Relaxed structures: Mg4ZnO5

Films of Mg4ZnO5 with (010) faces were cut to different thicknesses. Each has the bulk's composition, and bare surfaces. The in-plane lattice was held at the bulk's, and all atoms relaxed.

The (010) surface of Mg4ZnO5 (Immm), 4.2 Å film, relaxed in PBEsol (VASP):
20
Lattice="2.9889 0 0 0 14.9251 0 0 0 15.1107" pbc="T T F"
O 0 7.463 6.41
O 0 1.506 6.487
Mg 1.494 2.991 6.532
O 0 4.477 6.476
Mg 1.494 5.976 6.523
Mg 1.494 8.949 6.523
O 0 10.448 6.476
Mg 1.494 11.934 6.532
O 0 13.419 6.487
Zn 1.494 0 6.555
Mg 0 1.487 8.588
O 1.494 2.986 8.635
Mg 0 4.472 8.578
O 1.494 5.956 8.623
Zn 0 7.463 8.555
O 1.494 8.969 8.623
Mg 0 10.454 8.578
O 1.494 11.939 8.635
Mg 0 13.438 8.588
O 1.494 0 8.701

The (010) surface of Mg4ZnO5 (Immm), 6.3 Å film, relaxed in PBEsol (VASP):
30
Lattice="2.9889 0 0 0 14.9251 0 0 0 17.2214" pbc="T T F"
Zn 1.494 0 6.49
O 0 1.506 6.469
Mg 1.494 2.985 6.521
O 0 4.473 6.487
Mg 1.494 5.969 6.542
O 0 7.463 6.459
Mg 1.494 8.956 6.542
O 0 10.452 6.487
Mg 1.494 11.94 6.521
O 0 13.419 6.469
O 1.494 0 8.611
Mg 0 1.468 8.611
O 1.494 2.965 8.611
Mg 0 4.451 8.611
O 1.494 5.924 8.611
Zn 0 7.463 8.611
O 1.494 9.002 8.611
Mg 0 10.474 8.611
O 1.494 11.96 8.611
Mg 0 13.457 8.611
Zn 1.494 0 10.731
Mg 1.494 2.985 10.7
O 0 4.473 10.734
Mg 1.494 5.969 10.679
Mg 1.494 8.956 10.679
O 0 10.452 10.734
Mg 1.494 11.94 10.7
O 0 1.506 10.752
O 0 7.463 10.763
O 0 13.419 10.752

The (010) surface of Mg4ZnO5 (Immm), 8.4 Å film, relaxed in PBEsol (VASP):
40
Lattice="2.9889 0 0 0 14.9251 0 0 0 19.3321" pbc="T T F"
O 0 7.463 6.435
Zn 1.494 0 6.508
O 0 1.502 6.483
Mg 1.494 2.985 6.528
O 0 4.47 6.48
Mg 1.494 5.964 6.529
Mg 1.494 8.961 6.529
O 0 10.455 6.48
Mg 1.494 11.94 6.528
O 0 13.423 6.483
O 1.494 0 8.641
Mg 0 1.475 8.62
O 1.494 2.974 8.617
Mg 0 4.461 8.606
O 1.494 5.926 8.604
Zn 0 7.463 8.567
O 1.494 8.999 8.604
Mg 0 10.464 8.606
O 1.494 11.951 8.617
Mg 0 13.45 8.62
O 0 1.536 10.728
Mg 1.494 3.001 10.726
O 0 4.488 10.716
Mg 1.494 5.988 10.713
O 0 7.463 10.691
Mg 1.494 8.938 10.713
O 0 10.437 10.716
Mg 1.494 11.924 10.726
O 0 13.389 10.728
Zn 1.494 0 10.765
Mg 0 1.498 12.803
Mg 0 4.478 12.804
O 1.494 5.96 12.849
Zn 0 7.463 12.824
O 1.494 8.965 12.849
Mg 0 10.447 12.804
Mg 0 13.427 12.803
O 1.494 0 12.897
O 1.494 2.992 12.853
O 1.494 11.933 12.853
